Relaxed structures: Pb3Sn3S4Se2

A uniaxial stress strained Pb3Sn3S4Se2 along [0001]. Positive strain is tensile. The atoms and the rest of the lattice relaxed, so that the only stress is the imposed one.

Pb3Sn3S4Se2 (P3m1), relaxed in LAK (VASP) (doubtful: it relaxed to a cell whose proportions differ from the given one's by over 8%):
{"group": "P3m1", "cell": {"a": 4.249, "c": 22.885}, "sites": [["Pb", "1a", 0, 0, 0.3415], ["Pb", "1b", "1/3", "2/3", 0.5072], ["Pb", "1c", "2/3", "1/3", 0.1764], ["S", "1a", 0, 0, 0.072], ["S", "1b", "1/3", "2/3", 0.2381], ["S", "1b", "1/3", "2/3", 0.7397], ["S", "1c", "2/3", "1/3", 0.4034], ["Se", "1a", 0, 0, 0.5764], ["Se", "1c", "2/3", "1/3", 0.9077], ["Sn", "1a", 0, 0, 0.8422], ["Sn", "1b", "1/3", "2/3", 0.0139], ["Sn", "1c", "2/3", "1/3", 0.6815]]}

Pb3Sn3S4Se2 (P3m1), relaxed in LDA (CP2K):
{"group": "P3m1", "cell": {"a": 4.111, "c": 20.165}, "sites": [["Pb", "1a", 0, 0, 0.3321], ["Pb", "1b", "1/3", "2/3", 0.4979], ["Pb", "1c", "2/3", "1/3", 0.1663], ["S", "1a", 0, 0, 0.0805], ["S", "1b", "1/3", "2/3", 0.2472], ["S", "1b", "1/3", "2/3", 0.7508], ["S", "1c", "2/3", "1/3", 0.4135], ["Se", "1a", 0, 0, 0.5868], ["Se", "1c", "2/3", "1/3", 0.9159], ["Sn", "1a", 0, 0, 0.8317], ["Sn", "1b", "1/3", "2/3", 0.0037], ["Sn", "1c", "2/3", "1/3", 0.6733]]}

Pb3Sn3S4Se2 (P3m1), -1% uniaxial strain along [0001], relaxed in PBEsol (our DFT code):
{"group": "P3m1", "cell": {"a": 4.175, "c": 20.202}, "sites": [["Pb", "1a", 0, 0, 0.3314], ["Pb", "1b", "1/3", "2/3", 0.4985], ["Pb", "1c", "2/3", "1/3", 0.1642], ["S", "1a", 0, 0, 0.0793], ["S", "1b", "1/3", "2/3", 0.2472], ["S", "1b", "1/3", "2/3", 0.7522], ["S", "1c", "2/3", "1/3", 0.4148], ["Se", "1a", 0, 0, 0.5894], ["Se", "1c", "2/3", "1/3", 0.9158], ["Sn", "1a", 0, 0, 0.8309], ["Sn", "1b", "1/3", "2/3", 0.0019], ["Sn", "1c", "2/3", "1/3", 0.6745]]}

Pb3Sn3S4Se2 (P3m1), -1% uniaxial strain along [0001], relaxed in N12 (VASP):
{"group": "P3m1", "cell": {"a": 4.189, "c": 20.547}, "sites": [["Pb", "1a", 0, 0, 0.3348], ["Pb", "1b", "1/3", "2/3", 0.5021], ["Pb", "1c", "2/3", "1/3", 0.1674], ["S", "1a", 0, 0, 0.0759], ["S", "1b", "1/3", "2/3", 0.244], ["S", "1b", "1/3", "2/3", 0.7486], ["S", "1c", "2/3", "1/3", 0.4115], ["Se", "1a", 0, 0, 0.5865], ["Se", "1c", "2/3", "1/3", 0.913], ["Sn", "1a", 0, 0, 0.8342], ["Sn", "1b", "1/3", "2/3", 0.0048], ["Sn", "1c", "2/3", "1/3", 0.6772]]}

Pb3Sn3S4Se2 (P3m1), -1% uniaxial strain along [0001], relaxed in LAK (VASP) (doubtful: it relaxed to a cell whose proportions differ from the given one's by over 8%):
{"group": "P3m1", "cell": {"a": 4.257, "c": 22.662}, "sites": [["Pb", "1a", 0, 0, 0.341], ["Pb", "1b", "1/3", "2/3", 0.5065], ["Pb", "1c", "2/3", "1/3", 0.1762], ["S", "1a", 0, 0, 0.0728], ["S", "1b", "1/3", "2/3", 0.2387], ["S", "1b", "1/3", "2/3", 0.7399], ["S", "1c", "2/3", "1/3", 0.4036], ["Se", "1a", 0, 0, 0.5765], ["Se", "1c", "2/3", "1/3", 0.9081], ["Sn", "1a", 0, 0, 0.8419], ["Sn", "1b", "1/3", "2/3", 0.0139], ["Sn", "1c", "2/3", "1/3", 0.6809]]}

Pb3Sn3S4Se2 (P3m1), -1% uniaxial strain along [0001], relaxed in LDA (CP2K):
{"group": "P3m1", "cell": {"a": 4.126, "c": 19.966}, "sites": [["Pb", "1a", 0, 0, 0.3318], ["Pb", "1b", "1/3", "2/3", 0.4976], ["Pb", "1c", "2/3", "1/3", 0.166], ["S", "1a", 0, 0, 0.0809], ["S", "1b", "1/3", "2/3", 0.2475], ["S", "1b", "1/3", "2/3", 0.7512], ["S", "1c", "2/3", "1/3", 0.4138], ["Se", "1a", 0, 0, 0.5871], ["Se", "1c", "2/3", "1/3", 0.9162], ["Sn", "1a", 0, 0, 0.8314], ["Sn", "1b", "1/3", "2/3", 0.0035], ["Sn", "1c", "2/3", "1/3", 0.6732]]}

Pb3Sn3S4Se2 (P3m1), +1% uniaxial strain along [0001], relaxed in r2SCAN (our DFT code):
{"group": "P3m1", "cell": {"a": 4.194, "c": 21.124}, "sites": [["Pb", "1a", 0, 0, 0.3363], ["Pb", "1b", "1/3", "2/3", 0.5036], ["Pb", "1c", "2/3", "1/3", 0.169], ["S", "1a", 0, 0, 0.0747], ["S", "1b", "1/3", "2/3", 0.2429], ["S", "1b", "1/3", "2/3", 0.747], ["S", "1c", "2/3", "1/3", 0.4105], ["Se", "1a", 0, 0, 0.5852], ["Se", "1c", "2/3", "1/3", 0.9118], ["Sn", "1a", 0, 0, 0.8355], ["Sn", "1b", "1/3", "2/3", 0.0058], ["Sn", "1c", "2/3", "1/3", 0.6777]]}

Pb3Sn3S4Se2 (P3m1), +1% uniaxial strain along [0001], relaxed in PBEsol (our DFT code):
{"group": "P3m1", "cell": {"a": 4.146, "c": 20.61}, "sites": [["Pb", "1a", 0, 0, 0.3317], ["Pb", "1b", "1/3", "2/3", 0.4988], ["Pb", "1c", "2/3", "1/3", 0.1645], ["S", "1a", 0, 0, 0.0791], ["S", "1b", "1/3", "2/3", 0.247], ["S", "1b", "1/3", "2/3", 0.752], ["S", "1c", "2/3", "1/3", 0.4146], ["Se", "1a", 0, 0, 0.5891], ["Se", "1c", "2/3", "1/3", 0.9156], ["Sn", "1a", 0, 0, 0.8312], ["Sn", "1b", "1/3", "2/3", 0.0021], ["Sn", "1c", "2/3", "1/3", 0.6744]]}

Pb3Sn3S4Se2 (P3m1), +1% uniaxial strain along [0001], relaxed in N12 (VASP):
{"group": "P3m1", "cell": {"a": 4.169, "c": 20.962}, "sites": [["Pb", "1a", 0, 0, 0.3364], ["Pb", "1b", "1/3", "2/3", 0.5035], ["Pb", "1c", "2/3", "1/3", 0.1694], ["S", "1a", 0, 0, 0.0747], ["S", "1b", "1/3", "2/3", 0.2425], ["S", "1b", "1/3", "2/3", 0.7466], ["S", "1c", "2/3", "1/3", 0.4098], ["Se", "1a", 0, 0, 0.5849], ["Se", "1c", "2/3", "1/3", 0.9118], ["Sn", "1a", 0, 0, 0.8358], ["Sn", "1b", "1/3", "2/3", 0.0065], ["Sn", "1c", "2/3", "1/3", 0.6781]]}

Pb3Sn3S4Se2 (P3m1), +1% uniaxial strain along [0001], relaxed in LAK (VASP) (doubtful: it relaxed to a cell whose proportions differ from the given one's by over 8%):
{"group": "P3m1", "cell": {"a": 4.239, "c": 23.12}, "sites": [["Pb", "1a", 0, 0, 0.3419], ["Pb", "1b", "1/3", "2/3", 0.5074], ["Pb", "1c", "2/3", "1/3", 0.177], ["S", "1a", 0, 0, 0.072], ["S", "1b", "1/3", "2/3", 0.2382], ["S", "1b", "1/3", "2/3", 0.7389], ["S", "1c", "2/3", "1/3", 0.4033], ["Se", "1a", 0, 0, 0.5759], ["Se", "1c", "2/3", "1/3", 0.9073], ["Sn", "1a", 0, 0, 0.8424], ["Sn", "1b", "1/3", "2/3", 0.0144], ["Sn", "1c", "2/3", "1/3", 0.6813]]}

Pb3Sn3S4Se2 (P3m1), +1% uniaxial strain along [0001], relaxed in LDA (CP2K):
{"group": "P3m1", "cell": {"a": 4.098, "c": 20.369}, "sites": [["Pb", "1a", 0, 0, 0.3331], ["Pb", "1b", "1/3", "2/3", 0.499], ["Pb", "1c", "2/3", "1/3", 0.1673], ["S", "1a", 0, 0, 0.0795], ["S", "1b", "1/3", "2/3", 0.2463], ["S", "1b", "1/3", "2/3", 0.7498], ["S", "1c", "2/3", "1/3", 0.4126], ["Se", "1a", 0, 0, 0.5861], ["Se", "1c", "2/3", "1/3", 0.9151], ["Sn", "1a", 0, 0, 0.8326], ["Sn", "1b", "1/3", "2/3", 0.0045], ["Sn", "1c", "2/3", "1/3", 0.674]]}

Pb3Sn3S4Se2 (P3m1), +2% uniaxial strain along [0001], relaxed in r2SCAN (our DFT code):
{"group": "P3m1", "cell": {"a": 4.186, "c": 21.334}, "sites": [["Pb", "1a", 0, 0, 0.3374], ["Pb", "1b", "1/3", "2/3", 0.5048], ["Pb", "1c", "2/3", "1/3", 0.1701], ["S", "1a", 0, 0, 0.0736], ["S", "1b", "1/3", "2/3", 0.2419], ["S", "1b", "1/3", "2/3", 0.7459], ["S", "1c", "2/3", "1/3", 0.4095], ["Se", "1a", 0, 0, 0.5843], ["Se", "1c", "2/3", "1/3", 0.9108], ["Sn", "1a", 0, 0, 0.8364], ["Sn", "1b", "1/3", "2/3", 0.0066], ["Sn", "1c", "2/3", "1/3", 0.6785]]}

Pb3Sn3S4Se2 (P3m1), +2% uniaxial strain along [0001], relaxed in PBEsol (our DFT code):
{"group": "P3m1", "cell": {"a": 4.131, "c": 20.814}, "sites": [["Pb", "1a", 0, 0, 0.3321], ["Pb", "1b", "1/3", "2/3", 0.4992], ["Pb", "1c", "2/3", "1/3", 0.165], ["S", "1a", 0, 0, 0.0787], ["S", "1b", "1/3", "2/3", 0.2466], ["S", "1b", "1/3", "2/3", 0.7515], ["S", "1c", "2/3", "1/3", 0.4142], ["Se", "1a", 0, 0, 0.5888], ["Se", "1c", "2/3", "1/3", 0.9153], ["Sn", "1a", 0, 0, 0.8317], ["Sn", "1b", "1/3", "2/3", 0.0024], ["Sn", "1c", "2/3", "1/3", 0.6746]]}

Pb3Sn3S4Se2 (P3m1), +2% uniaxial strain along [0001], relaxed in N12 (VASP):
{"group": "P3m1", "cell": {"a": 4.159, "c": 21.17}, "sites": [["Pb", "1a", 0, 0, 0.3373], ["Pb", "1b", "1/3", "2/3", 0.5045], ["Pb", "1c", "2/3", "1/3", 0.1701], ["S", "1a", 0, 0, 0.0737], ["S", "1b", "1/3", "2/3", 0.2418], ["S", "1b", "1/3", "2/3", 0.7459], ["S", "1c", "2/3", "1/3", 0.4092], ["Se", "1a", 0, 0, 0.5843], ["Se", "1c", "2/3", "1/3", 0.9111], ["Sn", "1a", 0, 0, 0.8365], ["Sn", "1b", "1/3", "2/3", 0.007], ["Sn", "1c", "2/3", "1/3", 0.6787]]}

Pb3Sn3S4Se2 (P3m1), +2% uniaxial strain along [0001], relaxed in LAK (VASP) (doubtful: it relaxed to a cell whose proportions differ from the given one's by over 8%):
{"group": "P3m1", "cell": {"a": 4.23, "c": 23.349}, "sites": [["Pb", "1a", 0, 0, 0.3422], ["Pb", "1b", "1/3", "2/3", 0.5077], ["Pb", "1c", "2/3", "1/3", 0.1773], ["S", "1a", 0, 0, 0.0719], ["S", "1b", "1/3", "2/3", 0.2379], ["S", "1b", "1/3", "2/3", 0.7384], ["S", "1c", "2/3", "1/3", 0.4028], ["Se", "1a", 0, 0, 0.5755], ["Se", "1c", "2/3", "1/3", 0.9071], ["Sn", "1a", 0, 0, 0.8429], ["Sn", "1b", "1/3", "2/3", 0.0149], ["Sn", "1c", "2/3", "1/3", 0.6814]]}

Pb3Sn3S4Se2 (P3m1), +2% uniaxial strain along [0001], relaxed in LDA (CP2K):
{"group": "P3m1", "cell": {"a": 4.086, "c": 20.571}, "sites": [["Pb", "1a", 0, 0, 0.3341], ["Pb", "1b", "1/3", "2/3", 0.5], ["Pb", "1c", "2/3", "1/3", 0.1683], ["S", "1a", 0, 0, 0.0785], ["S", "1b", "1/3", "2/3", 0.2454], ["S", "1b", "1/3", "2/3", 0.7488], ["S", "1c", "2/3", "1/3", 0.4118], ["Se", "1a", 0, 0, 0.5852], ["Se", "1c", "2/3", "1/3", 0.9142], ["Sn", "1a", 0, 0, 0.8335], ["Sn", "1b", "1/3", "2/3", 0.0053], ["Sn", "1c", "2/3", "1/3", 0.6747]]}

Pb3Sn3S4Se2 (P3m1), +2% uniaxial strain along [0001], other dimensions held, relaxed in r2SCAN (our DFT code):
{"group": "P3m1", "cell": {"a": 4.207, "c": 21.334}, "sites": [["Pb", "1a", 0, 0, 0.3377], ["Pb", "1b", "1/3", "2/3", 0.505], ["Pb", "1c", "2/3", "1/3", 0.1704], ["S", "1a", 0, 0, 0.0734], ["S", "1b", "1/3", "2/3", 0.2416], ["S", "1b", "1/3", "2/3", 0.7456], ["S", "1c", "2/3", "1/3", 0.4092], ["Se", "1a", 0, 0, 0.5839], ["Se", "1c", "2/3", "1/3", 0.9106], ["Sn", "1a", 0, 0, 0.8367], ["Sn", "1b", "1/3", "2/3", 0.007], ["Sn", "1c", "2/3", "1/3", 0.6788]]}

Pb3Sn3S4Se2 (P3m1), +2% uniaxial strain along [0001], other dimensions held, relaxed in PBEsol (our DFT code):
{"group": "P3m1", "cell": {"a": 4.16, "c": 20.814}, "sites": [["Pb", "1a", 0, 0, 0.3326], ["Pb", "1b", "1/3", "2/3", 0.4996], ["Pb", "1c", "2/3", "1/3", 0.1655], ["S", "1a", 0, 0, 0.0783], ["S", "1b", "1/3", "2/3", 0.2462], ["S", "1b", "1/3", "2/3", 0.7509], ["S", "1c", "2/3", "1/3", 0.4137], ["Se", "1a", 0, 0, 0.5882], ["Se", "1c", "2/3", "1/3", 0.9149], ["Sn", "1a", 0, 0, 0.8321], ["Sn", "1b", "1/3", "2/3", 0.0029], ["Sn", "1c", "2/3", "1/3", 0.6749]]}

Pb3Sn3S4Se2 (P3m1), +2% uniaxial strain along [0001], other dimensions held, relaxed in N12 (VASP):
{"group": "P3m1", "cell": {"a": 4.179, "c": 21.17}, "sites": [["Pb", "1a", 0, 0, 0.3377], ["Pb", "1b", "1/3", "2/3", 0.5048], ["Pb", "1c", "2/3", "1/3", 0.1705], ["S", "1a", 0, 0, 0.0734], ["S", "1b", "1/3", "2/3", 0.2415], ["S", "1b", "1/3", "2/3", 0.7455], ["S", "1c", "2/3", "1/3", 0.4089], ["Se", "1a", 0, 0, 0.5839], ["Se", "1c", "2/3", "1/3", 0.9108], ["Sn", "1a", 0, 0, 0.8368], ["Sn", "1b", "1/3", "2/3", 0.0073], ["Sn", "1c", "2/3", "1/3", 0.679]]}

Pb3Sn3S4Se2 (P3m1), +2% uniaxial strain along [0001], other dimensions held, relaxed in LAK (VASP) (doubtful: it relaxed to a cell whose proportions differ from the given one's by over 8%):
{"group": "P3m1", "cell": {"a": 4.248, "c": 23.349}, "sites": [["Pb", "1a", 0, 0, 0.3423], ["Pb", "1b", "1/3", "2/3", 0.5077], ["Pb", "1c", "2/3", "1/3", 0.1776], ["S", "1a", 0, 0, 0.0719], ["S", "1b", "1/3", "2/3", 0.2378], ["S", "1b", "1/3", "2/3", 0.7382], ["S", "1c", "2/3", "1/3", 0.4026], ["Se", "1a", 0, 0, 0.5751], ["Se", "1c", "2/3", "1/3", 0.907], ["Sn", "1a", 0, 0, 0.843], ["Sn", "1b", "1/3", "2/3", 0.0152], ["Sn", "1c", "2/3", "1/3", 0.6815]]}

Pb3Sn3S4Se2 (P3m1), +2% uniaxial strain along [0001], other dimensions held, relaxed in LDA (CP2K):
{"group": "P3m1", "cell": {"a": 4.111, "c": 20.571}, "sites": [["Pb", "1a", 0, 0, 0.3346], ["Pb", "1b", "1/3", "2/3", 0.5005], ["Pb", "1c", "2/3", "1/3", 0.1688], ["S", "1a", 0, 0, 0.0781], ["S", "1b", "1/3", "2/3", 0.245], ["S", "1b", "1/3", "2/3", 0.7482], ["S", "1c", "2/3", "1/3", 0.4113], ["Se", "1a", 0, 0, 0.5847], ["Se", "1c", "2/3", "1/3", 0.9139], ["Sn", "1a", 0, 0, 0.8339], ["Sn", "1b", "1/3", "2/3", 0.0058], ["Sn", "1c", "2/3", "1/3", 0.6751]]}
